Relaxed structures: RbLi6BiO6

One point defect at a time was put into RbLi6BiO6: Li vacancy; O vacancy. The perfect cell has 28 atoms. Its lattice was held, and the atoms relaxed.

A neutral Li vacancy in RbLi6BiO6 (R-3m), 28-atom cell, spin-polarized, relaxed in PBE (VASP):
27
Lattice="2.4725 -4.2825 -4.9473 4.945 0 4.9473 -2.4725 -4.2825 4.9473" pbc="T T T"
Rb 2.36 -4.194 -1.311
O 0.954 -6.947 -1.155
O 5.588 -4.28 -1.121
O 0.98 -1.523 -1.107
Li 0.039 -5.612 0.007
Li 4.86 -2.884 0.167
O 3.259 -2.728 1.242
O 3.407 -5.883 1.34
O 0.621 -4.292 1.336
Li -0.055 -2.791 2.431
Li 2.5 -7.218 2.517
Li -0.099 -5.767 2.474
Li 5.019 -5.741 2.471
Bi 2.485 -4.275 2.474
Li 2.483 -1.348 2.477
O 1.539 -5.881 3.611
O 1.554 -2.673 3.607
O 4.212 -4.379 3.705
Li 4.877 -2.914 4.78
Li 0.105 -5.725 4.94
Bi -2.441 -4.264 4.947
Li 0.117 -2.788 4.947
Li 2.382 -1.48 4.947
O 4.115 -6.955 6.054
O -0.594 -4.265 6.102
O 4.032 -1.586 6.068
Rb 2.493 -4.425 6.258

A neutral O vacancy in RbLi6BiO6 (R-3m), 28-atom cell, relaxed in PBE (VASP):
27
Lattice="2.4725 -4.2825 -4.9473 4.945 0 4.9473 -2.4725 -4.2825 4.9473" pbc="T T T"
Rb 2.459 -4.306 -1.26
O 0.924 -6.964 -1.167
O 5.561 -4.207 -1.144
O 0.994 -1.57 -1.144
Bi 0.026 -8.52 -0.021
Li 2.595 -7.037 -0.045
Li 0.026 -5.554 -0.045
Li 4.89 -3.126 0.264
Li 2.265 -1.61 0.264
O 3.471 -5.988 1.327
O 0.497 -4.271 1.327
O 3.382 -2.707 1.292
Li 2.674 -7.353 2.341
Li -0.287 -5.643 2.341
Li 5.03 -5.708 2.443
Li -0.041 -2.78 2.443
Bi 2.456 -4.311 2.544
Li 5.022 -2.786 2.541
Li 2.494 -1.327 2.541
O 4.488 -4.238 3.583
O 1.503 -2.515 3.583
Li 4.937 -2.982 4.939
Li 2.366 -1.498 4.939
O 4.053 -1.544 6.035
O 4.016 -6.962 6.098
O -0.62 -4.285 6.098
Rb 2.496 -4.242 6.101
